Relaxed structures: Ag3AsS4

Films of Ag3AsS4 with (100) faces were cut to different thicknesses. Each has the bulk's composition, and bare surfaces. The in-plane lattice was held at the bulk's, and all atoms relaxed.

Ag3AsS4 (Pmn21), relaxed in r2SCAN+D3(BJ)-ATM:
{"group": "Pmn2_1", "cell": {"a": 7.707, "b": 7.053, "c": 6.465}, "sites": [["Ag", "2a", 0, 0.839, 0.9698], ["Ag", "4b", 0.2131, 0.7064, 0.5553], ["As", "2a", 0, 0.1957, 0.5333], ["S", "2a", 0, 0.1859, 0.871], ["S", "2a", 0, 0.9187, 0.3795], ["S", "4b", 0.229, 0.357, 0.4325]]}

The (100) surface of Ag3AsS4 (Pmn21), 3.9 Å film, relaxed in HSE06:
8
Lattice="6.9938 0 0 0 6.6609 0 0 0 16.694" pbc="T T F"
S 1.975 2.728 6.502
Ag 4.287 3.148 6.847
Ag 0.129 0.718 8.347
S 6.158 2.952 8.347
As 1.339 3.673 8.347
S 1.824 5.743 8.347
Ag 4.287 3.148 9.847
S 1.975 2.728 10.192

The (100) surface of Ag3AsS4 (Pmn21), 3.9 Å film, relaxed in PBEsol:
8
Lattice="6.8688 0 0 0 6.5397 0 0 0 16.694" pbc="T T F"
S 1.888 2.643 6.485
Ag 4.145 3.043 6.904
Ag 0.299 0.797 8.347
S 5.985 2.879 8.347
As 1.313 3.647 8.347
S 1.922 5.692 8.347
Ag 4.145 3.043 9.79
S 1.888 2.643 10.209

The (100) surface of Ag3AsS4 (Pmn21), 3.9 Å film, relaxed in r2SCAN:
8
Lattice="6.9786 0 0 0 6.6225 0 0 0 16.694" pbc="T T F"
S 1.956 2.692 6.497
Ag 4.249 3.109 6.884
Ag 0.187 0.75 8.347
S 6.125 2.944 8.347
As 1.343 3.667 8.347
S 1.865 5.731 8.347
Ag 4.249 3.109 9.81
S 1.956 2.692 10.197

The (100) surface of Ag3AsS4 (Pmn21), 3.9 Å film, relaxed in r2SCAN+D3(BJ)-ATM:
8
Lattice="7.0528 0 0 0 6.4646 0 0 0 16.694" pbc="T T F"
S 2.002 2.602 6.5
Ag 4.296 3.04 6.894
Ag 0.106 0.7 8.347
S 6.197 2.915 8.347
As 1.378 3.572 8.347
S 1.883 5.636 8.347
Ag 4.296 3.04 9.8
S 2.002 2.602 10.194

The (100) surface of Ag3AsS4 (Pmn21), 7.7 Å film, relaxed in HSE06:
16
Lattice="6.9938 0 0 0 6.6609 0 0 0 20.5637" pbc="T T F"
S 2.121 2.618 6.484
Ag 4.386 2.973 7.095
S 1.432 5.775 7.875
As 1.312 3.626 8.192
S 6.251 2.847 8.554
Ag 6.517 0.325 8.871
Ag 2.301 0.386 9.958
S 2.286 2.958 10.073
S 4.708 6.289 10.491
Ag 4.693 3.717 10.606
Ag 0.477 3.656 11.692
S 0.743 6.177 12.01
As 5.682 0.296 12.371
S 5.562 2.445 12.689
Ag 2.608 6.303 13.469
S 4.872 5.948 14.079

The (100) surface of Ag3AsS4 (Pmn21), 7.7 Å film, relaxed in PBEsol:
16
Lattice="6.8688 0 0 0 6.5397 0 0 0 20.5637" pbc="T T F"
S 2.083 2.484 6.569
Ag 4.26 2.829 7.295
S 1.465 5.762 7.878
As 1.306 3.596 8.252
S 6.107 2.783 8.677
Ag 6.458 0.339 8.905
Ag 2.274 0.409 9.977
S 2.259 2.915 10.18
S 4.61 6.185 10.384
Ag 4.595 3.679 10.587
Ag 0.411 3.609 11.659
S 0.762 6.053 11.887
As 5.562 0.326 12.311
S 5.403 2.492 12.685
Ag 2.609 6.099 13.269
S 4.786 5.754 13.994

The (100) surface of Ag3AsS4 (Pmn21), 7.7 Å film, relaxed in r2SCAN:
16
Lattice="6.9786 0 0 0 6.6225 0 0 0 20.5637" pbc="T T F"
S 2.133 2.538 6.55
Ag 4.359 2.898 7.239
S 1.474 5.769 7.856
As 1.332 3.621 8.225
S 6.246 2.836 8.629
Ag 6.557 0.327 8.88
Ag 2.293 0.419 9.96
S 2.296 2.975 10.14
S 4.683 6.287 10.424
Ag 4.686 3.73 10.604
Ag 0.422 3.639 11.684
S 0.732 6.147 11.934
As 5.647 0.31 12.339
S 5.505 2.458 12.708
Ag 2.619 6.209 13.325
S 4.846 5.85 14.013

The (100) surface of Ag3AsS4 (Pmn21), 7.7 Å film, relaxed in r2SCAN+D3(BJ)-ATM:
16
Lattice="7.0528 0 0 0 6.4646 0 0 0 20.5637" pbc="T T F"
S 2.213 2.417 6.62
Ag 4.426 2.835 7.322
S 1.542 5.676 7.837
As 1.379 3.542 8.25
S 6.357 2.789 8.647
Ag 6.662 0.283 8.88
Ag 2.327 0.393 9.988
S 2.315 2.941 10.189
S 4.737 6.173 10.375
Ag 4.726 3.625 10.576
Ag 0.391 3.515 11.683
S 0.696 6.021 11.917
As 5.673 0.31 12.314
S 5.511 2.443 12.727
Ag 2.627 6.067 13.242
S 4.84 5.649 13.944

The (100) surface of Ag3AsS4 (Pmn21), 11.6 Å film, relaxed in HSE06:
24
Lattice="6.9938 0 0 0 6.6609 0 0 0 24.4335" pbc="T T F"
S 2.127 2.607 6.429
Ag 4.395 2.982 6.969
S 1.459 5.721 7.903
As 1.319 3.567 8.168
S 6.266 2.74 8.393
Ag 6.489 0.231 8.799
Ag 2.183 0.306 10.068
S 2.261 2.892 10.051
Ag 4.677 3.686 10.193
S 4.681 6.223 10.428
As 5.726 0.284 12.217
S 5.691 2.459 12.217
Ag 0.989 3.644 12.217
S 0.801 6.222 12.217
S 4.681 6.223 14.006
Ag 4.677 3.686 14.24
Ag 2.183 0.306 14.365
S 2.261 2.892 14.382
Ag 6.489 0.231 15.635
S 6.266 2.74 16.04
As 1.319 3.567 16.265
S 1.459 5.721 16.53
Ag 4.395 2.982 17.464
S 2.127 2.607 18.005

The (100) surface of Ag3AsS4 (Pmn21), 11.6 Å film, relaxed in PBEsol:
24
Lattice="6.8688 0 0 0 6.5397 0 0 0 24.4335" pbc="T T F"
S 2.089 2.499 6.522
Ag 4.269 2.853 7.2
S 1.473 5.697 7.967
As 1.304 3.52 8.257
S 6.13 2.635 8.536
Ag 6.396 0.188 8.918
Ag 2.137 0.317 10.126
S 2.244 2.837 10.174
Ag 4.585 3.647 10.214
S 4.547 6.113 10.408
As 5.623 0.314 12.217
S 5.593 2.513 12.217
Ag 0.98 3.613 12.217
S 0.858 6.109 12.217
S 4.547 6.113 14.026
Ag 4.585 3.647 14.22
Ag 2.137 0.317 14.308
S 2.244 2.837 14.26
Ag 6.396 0.188 15.516
S 6.13 2.635 15.898
As 1.304 3.52 16.177
S 1.473 5.697 16.467
Ag 4.269 2.853 17.234
S 2.089 2.499 17.912

The (100) surface of Ag3AsS4 (Pmn21), 11.6 Å film, relaxed in r2SCAN:
24
Lattice="6.9786 0 0 0 6.6225 0 0 0 24.4335" pbc="T T F"
S 2.142 2.54 6.485
Ag 4.369 2.913 7.125
S 1.479 5.707 7.912
As 1.332 3.545 8.204
S 6.267 2.688 8.471
Ag 6.493 0.177 8.86
Ag 2.144 0.324 10.094
S 2.278 2.894 10.112
Ag 4.673 3.707 10.179
S 4.624 6.217 10.42
As 5.69 0.321 12.217
S 5.666 2.502 12.217
Ag 0.984 3.644 12.217
S 0.792 6.197 12.217
S 4.624 6.217 14.014
Ag 2.144 0.324 14.34
S 2.278 2.894 14.322
Ag 4.673 3.707 14.255
Ag 6.493 0.177 15.573
S 6.267 2.688 15.963
As 1.332 3.545 16.229
S 1.479 5.707 16.521
Ag 4.369 2.913 17.309
S 2.142 2.54 17.948

The (100) surface of Ag3AsS4 (Pmn21), 11.6 Å film, relaxed in r2SCAN+D3(BJ)-ATM:
24
Lattice="7.0528 0 0 0 6.4646 0 0 0 24.4335" pbc="T T F"
S 2.212 2.42 6.541
Ag 4.43 2.829 7.2
S 1.503 5.612 7.896
As 1.364 3.459 8.221
S 6.374 2.605 8.486
Ag 6.542 0.074 8.894
Ag 2.125 0.306 10.115
S 2.318 2.863 10.138
Ag 4.727 3.622 10.134
S 4.635 6.122 10.423
As 5.72 0.354 12.217
S 5.715 2.53 12.217
Ag 0.996 3.534 12.217
S 0.748 6.077 12.217
S 4.635 6.122 14.01
Ag 2.125 0.306 14.318
S 2.318 2.863 14.296
Ag 4.727 3.622 14.299
Ag 6.542 0.074 15.539
S 6.374 2.605 15.948
As 1.364 3.459 16.213
S 1.503 5.612 16.537
Ag 4.43 2.829 17.234
S 2.212 2.42 17.892

The (100) surface of Ag3AsS4 (Pmn21), 15.5 Å film, relaxed in HSE06:
32
Lattice="6.9938 0 0 0 6.6609 0 0 0 28.3033" pbc="T T F"
S 2.142 2.572 6.375
Ag 4.408 2.929 6.941
S 1.43 5.692 7.821
As 1.327 3.538 8.107
S 6.282 2.695 8.365
Ag 6.474 0.173 8.792
Ag 2.217 0.309 9.938
S 2.298 2.881 9.983
Ag 4.73 3.673 10.173
S 4.664 6.204 10.427
Ag 0.973 3.604 12.095
S 0.789 6.177 12.066
As 5.731 0.261 12.217
S 5.679 2.439 12.233
Ag 2.252 0.326 14.004
S 4.722 6.205 14.017
S 2.271 2.875 14.286
Ag 4.742 3.657 14.299
As 1.263 3.591 16.087
S 1.315 5.769 16.07
Ag 6.021 0.273 16.209
S 6.205 2.847 16.237
S 2.33 2.873 17.876
Ag 2.263 0.343 18.13
S 4.696 6.212 18.32
Ag 4.777 3.64 18.365
Ag 0.52 3.503 19.511
S 0.711 6.025 19.938
As 5.667 0.208 20.196
S 5.563 2.361 20.482
Ag 2.585 6.26 21.362
S 4.852 5.903 21.928

The (100) surface of Ag3AsS4 (Pmn21), 15.5 Å film, relaxed in PBEsol:
32
Lattice="6.8688 0 0 0 6.5397 0 0 0 28.3033" pbc="T T F"
S 2.112 2.439 6.526
Ag 4.291 2.784 7.223
S 1.463 5.658 7.923
As 1.321 3.483 8.244
S 6.154 2.59 8.564
Ag 6.403 0.133 8.935
Ag 2.184 0.307 10.045
S 2.292 2.817 10.154
Ag 4.643 3.629 10.253
S 4.555 6.09 10.438
S 0.854 6.053 12.102
Ag 0.982 3.557 12.155
As 5.643 0.284 12.255
S 5.593 2.489 12.289
Ag 2.222 0.36 13.999
S 4.605 6.101 14.073
S 2.263 2.831 14.23
Ag 4.647 3.63 14.304
As 1.226 3.554 16.049
S 1.276 5.758 16.014
Ag 5.886 0.287 16.149
S 6.015 2.783 16.202
S 2.314 2.821 17.865
Ag 2.225 0.359 18.05
S 4.577 6.087 18.149
Ag 4.685 3.577 18.258
Ag 0.466 3.403 19.369
S 0.715 5.86 19.74
As 5.547 0.214 20.059
S 5.406 2.388 20.38
Ag 2.578 6.054 21.08
S 4.756 5.709 21.778

The (100) surface of Ag3AsS4 (Pmn21), 15.5 Å film, relaxed in r2SCAN:
32
Lattice="6.9786 0 0 0 6.6225 0 0 0 28.3033" pbc="T T F"
S 2.172 2.492 6.459
Ag 4.396 2.847 7.128
S 1.46 5.668 7.847
As 1.353 3.509 8.167
S 6.3 2.632 8.473
Ag 6.487 0.102 8.868
Ag 2.186 0.323 9.981
S 2.334 2.879 10.065
Ag 4.748 3.691 10.188
S 4.619 6.194 10.439
Ag 0.981 3.591 12.115
S 0.791 6.143 12.076
As 5.71 0.29 12.237
S 5.667 2.476 12.268
Ag 2.245 0.362 13.973
S 4.688 6.192 14.044
S 2.291 2.881 14.259
Ag 4.734 3.673 14.33
S 1.312 5.787 16.036
As 1.269 3.602 16.066
Ag 5.998 0.28 16.188
S 6.188 2.832 16.227
S 2.36 2.883 17.864
Ag 2.23 0.38 18.115
S 4.645 6.191 18.238
Ag 4.792 3.634 18.323
Ag 0.492 3.414 19.436
S 0.679 5.943 19.83
As 5.626 0.197 20.137
S 5.518 2.356 20.456
Ag 2.582 6.158 21.176
S 4.807 5.803 21.844

The (100) surface of Ag3AsS4 (Pmn21), 15.5 Å film, relaxed in r2SCAN+D3(BJ)-ATM:
32
Lattice="7.0528 0 0 0 6.4646 0 0 0 28.3033" pbc="T T F"
S 2.283 2.37 6.535
Ag 4.498 2.753 7.23
S 1.507 5.565 7.845
As 1.419 3.415 8.201
S 6.448 2.525 8.512
Ag 6.547 6.425 8.909
Ag 2.169 0.308 10.026
S 2.414 2.853 10.11
Ag 4.851 3.62 10.144
S 4.636 6.106 10.445
Ag 1.037 3.443 12.144
S 0.742 5.995 12.081
As 5.748 0.326 12.239
S 5.738 2.506 12.284
Ag 2.245 0.369 13.908
S 4.691 6.098 14.032
S 2.362 2.866 14.271
Ag 4.807 3.601 14.396
S 1.315 5.738 16.02
As 1.305 3.559 16.064
Ag 6.016 0.211 16.159
S 6.311 2.763 16.223
S 2.417 2.874 17.858
Ag 2.202 0.387 18.16
S 4.639 6.085 18.193
Ag 4.884 3.541 18.277
Ag 0.506 3.192 19.394
S 0.604 5.758 19.791
As 5.634 0.183 20.102
S 5.546 2.333 20.458
Ag 2.555 5.985 21.073
S 4.77 5.602 21.768
